Relaxed structures: Pd2In

In Pd2In, every Pd atom was replaced by Ni, Cu or Au. Each began in the structure of Pd2In, and the atoms and the lattice relaxed within its symmetry.

Pd2In (Pnma), relaxed in r2SCAN (VASP):
{"group": "Pnma", "cell": {"a": 5.682, "b": 4.21, "c": 8.325}, "sites": [["In", "4c", 0.1746, 0.25, 0.0999], ["Pd", "4c", 0.0724, 0.25, 0.769], ["Pd", "4c", 0.155, 0.25, 0.4274]]}

Ni2In (Pnma), relaxed in PBEsol (Quantum ESPRESSO):
{"group": "Pnma", "cell": {"a": 5.276, "b": 3.896, "c": 7.757}, "sites": [["In", "4c", 0.1614, 0.25, 0.0965], ["Ni", "4c", 0.084, 0.25, 0.7514], ["Ni", "4c", 0.141, 0.25, 0.4248]]}

Cu2In (Pnma), relaxed in r2SCAN (VASP):
{"group": "Pnma", "cell": {"a": 5.464, "b": 4.003, "c": 8.131}, "sites": [["Cu", "4c", 0.0935, 0.25, 0.7453], ["Cu", "4c", 0.1342, 0.25, 0.4237], ["In", "4c", 0.152, 0.25, 0.0951]]}

Cu2In (Pnma), relaxed in PBEsol (Quantum ESPRESSO):
{"group": "Pnma", "cell": {"a": 5.418, "b": 3.962, "c": 8.069}, "sites": [["Cu", "4c", 0.095, 0.25, 0.7462], ["Cu", "4c", 0.1347, 0.25, 0.4232], ["In", "4c", 0.1518, 0.25, 0.095]]}

Au2In (Pnma), relaxed in PBEsol (Quantum ESPRESSO):
{"group": "Pnma", "cell": {"a": 5.584, "b": 4.432, "c": 9.113}, "sites": [["Au", "4c", 0.1567, 0.25, 0.4907], ["Au", "4c", 0.2415, 0.25, 0.8045], ["In", "4c", 0.1171, 0.25, 0.1352]]}

Au2In (Pnma), held on the lattice of Pd2In, relaxed in r2SCAN (VASP):
{"group": "Pnma", "cell": {"a": 5.682, "b": 4.21, "c": 8.325}, "sites": [["Au", "4c", 0.107, 0.25, 0.7629], ["Au", "4c", 0.1416, 0.25, 0.427], ["In", "4c", 0.1474, 0.25, 0.0959]]}

Au2In (Pnma), held on the lattice of Pd2In, relaxed in PBEsol (Quantum ESPRESSO):
{"group": "Pnma", "cell": {"a": 5.624, "b": 4.174, "c": 8.247}, "sites": [["Au", "4c", 0.1053, 0.25, 0.7616], ["Au", "4c", 0.1415, 0.25, 0.4257], ["In", "4c", 0.1473, 0.25, 0.0948]]}
